Relaxed structures: Ni3In2Sb2

Biaxial strain was applied to Ni3In2Sb2 in the (010) plane. Positive strain is tensile. Indices refer to the conventional cell of the ordered crystal (Cm). The atoms and the rest of the lattice relaxed, so that the only stress is the imposed one.

Ni3In2Sb2 (Cm), -1.5% biaxial strain in the (010) plane, relaxed in PBE:
{"group": "Cm", "cell": {"a": 12.207, "b": 4.133, "c": 5.212, "beta": 104.88}, "sites": [["In", "2a", 0.0745, 0.5, 0.3159], ["In", "2a", 0.166, 0, 0.8014], ["Ni", "2a", 0.222, 0, 0.3375], ["Ni", "2a", 0.2908, 0.5, 0.6632], ["Ni", "2a", 0.4942, 0.5, 0.005], ["Sb", "2a", 0.3221, 0.5, 0.1802], ["Sb", "2a", 0.4302, 0, 0.6968]]}

Ni3In2Sb2 (Cm), +1.5% biaxial strain in the (010) plane, relaxed in PBE:
{"group": "Cm", "cell": {"a": 12.578, "b": 4.008, "c": 5.371, "beta": 104.88}, "sites": [["In", "2a", 0.076, 0.5, 0.3158], ["In", "2a", 0.165, 0, 0.8083], ["Ni", "2a", 0.225, 0, 0.341], ["Ni", "2a", 0.2892, 0.5, 0.6657], ["Ni", "2a", 0.4918, 0.5, 0.0014], ["Sb", "2a", 0.3232, 0.5, 0.1766], ["Sb", "2a", 0.4298, 0, 0.6913]]}

Ni3In2Sb2 (Cm), +3% biaxial strain in the (010) plane, relaxed in PBE:
{"group": "Cm", "cell": {"a": 12.764, "b": 3.946, "c": 5.45, "beta": 104.88}, "sites": [["In", "2a", 0.0772, 0.5, 0.3152], ["In", "2a", 0.1639, 0, 0.8119], ["Ni", "2a", 0.2276, 0, 0.3429], ["Ni", "2a", 0.2877, 0.5, 0.6685], ["Ni", "2a", 0.4905, 0.5, 0.9995], ["Sb", "2a", 0.3238, 0.5, 0.1738], ["Sb", "2a", 0.4293, 0, 0.6882]]}

Ni3In2Sb2 (Cm), +3% biaxial strain in the (010) plane, other dimensions held, relaxed in PBE:
{"group": "Cm", "cell": {"a": 12.764, "b": 4.069, "c": 5.45, "beta": 104.88}, "sites": [["In", "2a", 0.0774, 0.5, 0.313], ["In", "2a", 0.1651, 0, 0.8103], ["Ni", "2a", 0.2275, 0, 0.3437], ["Ni", "2a", 0.2884, 0.5, 0.6668], ["Ni", "2a", 0.4904, 0.5, 0.9992], ["Sb", "2a", 0.3228, 0.5, 0.1754], ["Sb", "2a", 0.4283, 0, 0.6917]]}
